Relaxed structures: ZrCo6Ge3Si3

Biaxial strain was applied to ZrCo6Ge3Si3 in the (0001) plane. Positive strain is tensile. The atoms and the rest of the lattice relaxed, so that the only stress is the imposed one.

ZrCo6Ge3Si3 (P-6m2), -1% biaxial strain in the (0001) plane, relaxed in PBEsol:
{"group": "P-6m2", "cell": {"a": 4.869, "c": 7.649}, "sites": [["Co", "6n", 0.501, 0.0021, 0.2547], ["Ge", "1c", "1/3", "2/3", 0], ["Ge", "1d", "1/3", "2/3", 0.5], ["Ge", "1e", "2/3", "1/3", 0], ["Si", "1f", "2/3", "1/3", 0.5], ["Si", "2g", 0, 0, 0.3433], ["Zr", "1a", 0, 0, 0]]}

ZrCo6Ge3Si3 (P-6m2), +1% biaxial strain in the (0001) plane, relaxed in PBEsol:
{"group": "P-6m2", "cell": {"a": 4.968, "c": 7.568}, "sites": [["Co", "6n", 0.5012, 0.0025, 0.2548], ["Ge", "1c", "1/3", "2/3", 0], ["Ge", "1d", "1/3", "2/3", 0.5], ["Ge", "1e", "2/3", "1/3", 0], ["Si", "1f", "2/3", "1/3", 0.5], ["Si", "2g", 0, 0, 0.3429], ["Zr", "1a", 0, 0, 0]]}

ZrCo6Ge3Si3 (P-6m2), +2% biaxial strain in the (0001) plane, relaxed in PBEsol:
{"group": "P-6m2", "cell": {"a": 5.017, "c": 7.528}, "sites": [["Co", "6n", 0.5014, 0.0027, 0.2547], ["Ge", "1c", "1/3", "2/3", 0], ["Ge", "1d", "1/3", "2/3", 0.5], ["Ge", "1e", "2/3", "1/3", 0], ["Si", "1f", "2/3", "1/3", 0.5], ["Si", "2g", 0, 0, 0.3427], ["Zr", "1a", 0, 0, 0]]}

ZrCo6Ge3Si3 (P-6m2), +2% biaxial strain in the (0001) plane, other dimensions held, relaxed in PBEsol:
{"group": "P-6m2", "cell": {"a": 5.017, "c": 7.609}, "sites": [["Co", "6n", 0.5013, 0.0026, 0.255], ["Ge", "1c", "1/3", "2/3", 0], ["Ge", "1d", "1/3", "2/3", 0.5], ["Ge", "1e", "2/3", "1/3", 0], ["Si", "1f", "2/3", "1/3", 0.5], ["Si", "2g", 0, 0, 0.3427], ["Zr", "1a", 0, 0, 0]]}
